Computed properties of Pb3TaPO8 (R3m)

This crystal was derived from Pb3VPO8 (R3m) by replacing V by Ta.

Method
VASP relaxed the cell in rev-vdW-DF2, with PBE PAW potentials (O, P, Ta_pv, Pb_d), a 520 eV cutoff, Gaussian smearing of 0.02 eV. That geometry also served for the hybrid HSE06 (VASP) and r2SCAN (VASP).

Computing times, on virtual CPUs of a shared server
Method | k-points | One run
rev-vdW-DF2 (VASP) | 5×5×5 | 2.6 min on 8 CPUs
r2SCAN (VASP) | 5×5×5 | 3.5 min on 4 CPUs
HSE06 (VASP) | 3×3×3 | 7.2 min on 16 CPUs
One run is the wall time to compute the 13-atom cell from scratch, at fixed geometry with those k-points, plus any analysis of its bands, orbitals and charges, which differs between methods.

A machine-learned potential finds that this structure, once disturbed, distorts and gains at least 42 meV per atom. The HSE06 k-mesh misses a band edge, which was reached by a step of 0.28 eV along the rev-vdW-DF2 bands. Spin-orbit coupling is left out of the properties listed below, though the crystal holds Pb. The formation energy's elemental references include orthorhombic P. In rev-vdW-DF2, the conduction edge lies off the points of symmetry and was only roughly located, which at times puts the electron mass 10% or more off.

Properties
Band gap (eV): rev-vdW-DF2 gives 2.81, HSE06 gives 3.95, r2SCAN gives 3.23
Formation energy (eV/atom): rev-vdW-DF2 gives −2.051
Volume per atom (Å³): rev-vdW-DF2 gives 15.04
Harmonic-mean electron mass (m_e): rev-vdW-DF2 gives 0.660

In rev-vdW-DF2 the gap is indirect; the valence edge is mainly O p; the conduction edge is mainly Pb p.

Structure
Trigonal, R3m (No. 160, hexagonal axes), with a = 5.767 Å, c = 20.374 Å
O 3a (0, 0, 0.6751), 3a (0, 0, 0.3156), 9b (0.0374, 0.5187, 0.2392), 9b (0.1577, 0.3154, 0.1023)
P 3a (0, 0, 0.5982)
Ta 3a (0, 0, 0.4054)
Pb 3a (0, 0, 0.7906), 3a (0, 0, 0.1996), 3a (0, 0, 0.9911)